Relaxed structures: Mg3BN3

The amount of Se in Mg3BN3 was varied, by putting it in place of one B atom in cells of 56 and 28 atoms. In each cell the atoms and the lattice relaxed.

Mg3BN3 (P63/mmc), relaxed in B3LYP:
{"group": "P6_3/mmc", "cell": {"a": 3.547, "c": 16.098}, "sites": [["B", "2a", 0, 0, 0], ["Mg", "2b", 0, 0, 0.25], ["Mg", "4f", "1/3", "2/3", 0.123], ["N", "2c", "1/3", "2/3", 0.25], ["N", "4e", 0, 0, 0.0829]]}

Se substituting for B in Mg3BN3 (P63/mmc), 12.5% Se, spin-polarized, relaxed in r2SCAN:
{"group": "C2", "cell": {"a": 12.273, "b": 7.106, "c": 16.13, "beta": 90.42}, "sites": [["B", "2a", 0, 0.0015, 0], ["B", "2a", 0, 0.5006, 0], ["B", "2b", 0, 0.4989, 0.5], ["B", "4c", 0.2495, 0.2517, 0.9955], ["B", "4c", 0.2495, 0.7524, 0.5041], ["Mg", "4c", 0.0015, 0.5002, 0.2452], ["Mg", "4c", 0.0024, 0.0008, 0.254], ["Mg", "4c", 0.082, 0.7529, 0.1211], ["Mg", "4c", 0.0855, 0.2489, 0.1221], ["Mg", "4c", 0.0857, 0.2595, 0.3754], ["Mg", "4c", 0.094, 0.7396, 0.3712], ["Mg", "4c", 0.1635, 0.4964, 0.624], ["Mg", "4c", 0.1645, 0.9954, 0.8781], ["Mg", "4c", 0.1661, 0.5078, 0.8788], ["Mg", "4c", 0.1682, 0.0098, 0.6255], ["Mg", "4c", 0.2469, 0.2522, 0.7613], ["Mg", "4c", 0.248, 0.751, 0.7464], ["N", "4c", 0.0003, 0.501, 0.0831], ["N", "4c", 0.0007, 0.0012, 0.0829], ["N", "4c", 0.0018, 0.0152, 0.4016], ["N", "4c", 0.0036, 0.5001, 0.4167], ["N", "4c", 0.0857, 0.2525, 0.2481], ["N", "4c", 0.0863, 0.7489, 0.2467], ["N", "4c", 0.1648, 0.5019, 0.7518], ["N", "4c", 0.1658, 0.0014, 0.752], ["N", "4c", 0.2461, 0.2519, 0.5791], ["N", "4c", 0.247, 0.7526, 0.5874], ["N", "4c", 0.2488, 0.2518, 0.9124], ["N", "4c", 0.2495, 0.7516, 0.9215], ["Se", "2b", 0, 0.9021, 0.5]]}

Se substituting for B in Mg3BN3 (P63/mmc), 12.5% Se, spin-polarized, relaxed in PBEsol:
56
Lattice="7.0904 -0.0062 0.0265 -3.5506 6.1501 0.0007 0.061 0.037 16.1628" pbc="T T T"
B 0.023 6.134 0.073
N -1.72 3.101 1.336
N 1.834 3.087 1.283
N 3.604 0.005 1.422
N -3.469 6.093 1.582
Mg 3.583 2.095 2.011
Mg -1.709 5.092 2.002
Mg 1.808 5.058 2.033
Mg 0.094 2.192 2.085
Mg 0.048 0.026 3.967
Mg 3.592 0.013 3.979
N 0.048 2.09 4.095
N 3.593 2.055 4.075
Mg -1.738 3.097 4.11
N -1.723 5.138 4.061
N 1.806 5.129 4.08
Mg 1.836 3.089 4.227
Mg 0.022 2.041 6.123
Mg 3.606 2.013 6.13
Mg -1.731 5.162 6.101
Mg 1.802 5.179 6.119
N -1.741 3.09 6.72
N 1.821 3.085 6.664
N -3.511 6.163 6.728
N 0.034 6.154 6.814
B 1.817 3.083 8.011
B -1.742 3.093 8.068
B -3.512 6.159 8.072
B 0.027 6.149 8.16
N 1.809 3.079 9.357
N 5.35 3.084 9.442
N 3.574 6.153 9.443
N 0.023 6.146 9.507
Mg 5.378 1.035 10.046
Mg 1.77 1.059 10.05
Mg 0.056 4.063 10.039
Mg 3.553 4.109 10.069
Mg 0.013 6.135 11.94
N 1.811 1.031 12.089
N 5.322 1.033 12.074
Mg 5.343 3.084 12.069
N 0.029 4.097 12.094
N 3.568 4.092 12.108
Mg 1.798 3.076 12.186
Mg 3.559 6.152 12.199
Mg 1.872 0.994 14.134
Mg 5.212 1.041 14.085
Mg 0.002 4.126 14.158
Mg 3.598 4.056 14.167
N 3.612 6.081 14.588
N 1.798 3.061 14.748
N 5.33 3.069 14.826
N 0.014 6.135 14.888
B -1.709 3.106 16.15
B 1.83 3.079 16.098
Se -0.294 0.67 16.152

Se substituting for B in Mg3BN3 (P63/mmc), 12.5% Se, spin-polarized, relaxed in B3LYP:
{"group": "C2", "cell": {"a": 12.323, "b": 7.134, "c": 16.224, "beta": 90.3}, "sites": [["B", "2a", 0, 0.0012, 0], ["B", "2a", 0, 0.5008, 0], ["B", "2b", 0, 0.4985, 0.5], ["B", "4c", 0.2496, 0.2517, 0.9964], ["B", "4c", 0.2498, 0.7525, 0.503], ["Mg", "4c", 0.0011, 0.5, 0.245], ["Mg", "4c", 0.0019, 0.0007, 0.2544], ["Mg", "4c", 0.082, 0.753, 0.1216], ["Mg", "4c", 0.0849, 0.2486, 0.1224], ["Mg", "4c", 0.0851, 0.2593, 0.3751], ["Mg", "4c", 0.0934, 0.7383, 0.3705], ["Mg", "4c", 0.1643, 0.4974, 0.6245], ["Mg", "4c", 0.1644, 0.9963, 0.8778], ["Mg", "4c", 0.1661, 0.507, 0.8786], ["Mg", "4c", 0.1691, 0.0091, 0.6263], ["Mg", "4c", 0.2472, 0.2522, 0.7607], ["Mg", "4c", 0.2485, 0.7511, 0.7481], ["N", "4c", 0.0002, 0.5012, 0.0824], ["N", "4c", 0.0005, 0.0165, 0.4024], ["N", "4c", 0.0006, 0.0009, 0.0821], ["N", "4c", 0.0029, 0.4999, 0.4175], ["N", "4c", 0.0853, 0.2525, 0.248], ["N", "4c", 0.0859, 0.7487, 0.2467], ["N", "4c", 0.1652, 0.502, 0.7519], ["N", "4c", 0.1663, 0.0013, 0.7522], ["N", "4c", 0.2471, 0.2517, 0.5796], ["N", "4c", 0.2481, 0.753, 0.5855], ["N", "4c", 0.2489, 0.252, 0.914], ["N", "4c", 0.2494, 0.7513, 0.9214], ["Se", "2b", 0, 0.9038, 0.5]]}

Se substituting for B in Mg3BN3 (P63/mmc), 12.5% Se, spin-polarized, relaxed in HSE06:
{"group": "C2", "cell": {"a": 12.266, "b": 7.101, "c": 16.141, "beta": 90.37}, "sites": [["B", "2a", 0, 0.5003, 0], ["B", "2b", 0, 0.0017, 0.5], ["B", "2b", 0, 0.5007, 0.5], ["B", "4c", 0.2493, 0.7532, 0.0035], ["B", "4c", 0.2494, 0.2521, 0.496], ["Mg", "4c", 0.0013, 0.5003, 0.7453], ["Mg", "4c", 0.0021, 0.0007, 0.7538], ["Mg", "4c", 0.082, 0.753, 0.6213], ["Mg", "4c", 0.0851, 0.249, 0.6224], ["Mg", "4c", 0.0854, 0.2593, 0.8755], ["Mg", "4c", 0.0939, 0.7392, 0.8707], ["Mg", "4c", 0.1638, 0.4977, 0.1243], ["Mg", "4c", 0.1646, 0.9962, 0.3779], ["Mg", "4c", 0.1662, 0.5079, 0.3786], ["Mg", "4c", 0.1684, 0.0099, 0.1259], ["Mg", "4c", 0.247, 0.2526, 0.2609], ["Mg", "4c", 0.2483, 0.7516, 0.2472], ["N", "4c", 0.0002, 0.5011, 0.5829], ["N", "4c", 0.0006, 0.0013, 0.5827], ["N", "4c", 0.0014, 0.0153, 0.9033], ["N", "4c", 0.0033, 0.5008, 0.917], ["N", "4c", 0.0854, 0.2524, 0.7483], ["N", "4c", 0.0861, 0.7491, 0.7466], ["N", "4c", 0.1651, 0.5025, 0.2518], ["N", "4c", 0.1659, 0.0017, 0.2521], ["N", "4c", 0.2465, 0.2526, 0.0795], ["N", "4c", 0.2473, 0.7534, 0.0865], ["N", "4c", 0.2488, 0.2523, 0.4131], ["N", "4c", 0.2497, 0.7519, 0.4212], ["Se", "2a", 0, 0.9011, 0]]}

Se substituting for B in Mg3BN3 (P63/mmc), 25% Se, spin-polarized, relaxed in r2SCAN:
28
Lattice="3.5133 0 0 -1.7566 3.093 0.0062 0 0.0674 32.6326" pbc="T T T"
Se 1.741 2.402 0.062
N -0.015 0.151 1.661
Mg -0.015 2.158 2.288
Mg -0.015 0.09 4.329
N -0.015 2.137 4.339
Mg -0.015 2.132 6.376
N -0.015 0.081 6.997
B -0.015 0.086 8.336
N -0.015 0.091 9.676
Mg 1.741 1.133 10.295
Mg -0.015 0.08 12.325
N 1.741 1.126 12.333
Mg 1.741 1.122 14.368
N -0.015 0.078 14.992
B 3.498 0.058 16.33
N 3.498 0.037 17.67
Mg -0.015 2.086 18.291
N -0.015 2.082 20.329
Mg 1.741 3.128 20.325
Mg -0.015 2.076 22.364
N 1.741 3.118 22.992
B 1.741 3.126 24.33
N 1.741 3.134 25.67
Mg 1.741 1.082 26.284
N 1.741 1.078 28.323
Mg 1.741 3.125 28.321
Mg 1.741 1.081 30.372
N -0.015 0.102 31.036

Se substituting for B in Mg3BN3 (P63/mmc), 25% Se, spin-polarized, relaxed in PBEsol:
28
Lattice="3.5112 0 0 -1.7556 3.0916 0.0071 0 0.0772 32.716" pbc="T T T"
Se 1.74 2.389 0.067
N -0.015 0.161 1.662
Mg -0.015 2.167 2.299
Mg -0.015 0.099 4.345
N -0.015 2.144 4.355
Mg -0.015 2.138 6.397
N -0.015 0.088 7.015
B -0.015 0.093 8.361
N -0.015 0.097 9.707
Mg 1.74 1.139 10.324
Mg -0.015 0.086 12.359
N 1.74 1.132 12.366
Mg 1.74 1.127 14.406
N -0.015 0.083 15.026
B 3.496 0.062 16.372
N 1.74 3.132 17.726
Mg -0.015 2.088 18.337
N -0.015 2.084 20.379
Mg 1.74 3.13 20.377
Mg -0.015 2.077 22.42
N 1.74 3.119 23.044
B 1.74 3.128 24.39
N 1.74 3.138 25.737
Mg 1.74 1.088 26.346
N 1.74 1.082 28.391
Mg 1.74 3.127 28.39
Mg 1.74 1.083 30.446
N -0.015 0.106 31.118

Se substituting for B in Mg3BN3 (P63/mmc), 25% Se, spin-polarized, relaxed in B3LYP:
28
Lattice="3.5278 0 0 -1.7639 3.1025 0.0059 0 0.064 32.8605" pbc="T T T"
Se 1.749 2.425 0.056
N -0.015 0.145 1.669
Mg -0.015 2.156 2.323
Mg -0.015 0.081 4.375
N -0.015 2.136 4.382
Mg -0.015 2.131 6.426
N -0.015 0.072 7.069
B -0.015 0.078 8.403
N -0.015 0.084 9.738
Mg 1.748 1.128 10.381
Mg -0.015 0.074 12.42
N 1.748 1.122 12.424
Mg 1.749 1.118 14.467
N -0.015 0.073 15.11
B 3.512 0.057 16.444
N 3.512 0.041 17.779
Mg -0.015 2.098 18.423
N -0.015 2.094 20.467
Mg 1.749 3.142 20.465
Mg -0.015 2.089 22.508
N 1.749 3.132 23.157
B 1.748 3.138 24.491
N 1.748 3.145 25.827
Mg 1.749 1.086 26.462
N 1.749 1.081 28.508
Mg 1.749 3.136 28.503
Mg 1.749 1.082 30.564
N -0.015 0.104 31.251

Se substituting for B in Mg3BN3 (P63/mmc), 25% Se, spin-polarized, relaxed in HSE06:
28
Lattice="3.508 0 0 -1.754 3.0906 0.0064 0 0.0698 32.6669" pbc="T T T"
Se 1.739 2.407 0.06
N -0.015 0.149 1.641
Mg -0.015 2.151 2.294
Mg -0.015 0.083 4.338
N -0.015 2.127 4.343
Mg -0.015 2.122 6.379
N -0.015 0.072 7.008
B -0.015 0.08 8.344
N -0.015 0.087 9.681
Mg 1.739 1.129 10.309
Mg -0.015 0.077 12.339
N 1.739 1.123 12.346
Mg 1.739 1.119 14.38
N -0.015 0.076 15.012
B 3.493 0.06 16.347
N 3.493 0.044 17.684
Mg -0.015 2.09 18.314
Mg 1.739 3.133 20.348
N -0.015 2.087 20.351
Mg -0.015 2.081 22.385
N 1.739 3.122 23.021
B 1.739 3.131 24.357
N 1.739 3.139 25.694
Mg 1.739 1.089 26.316
Mg 1.739 3.128 28.35
N 1.739 1.084 28.354
Mg 1.739 1.085 30.402
N -0.015 0.111 31.087
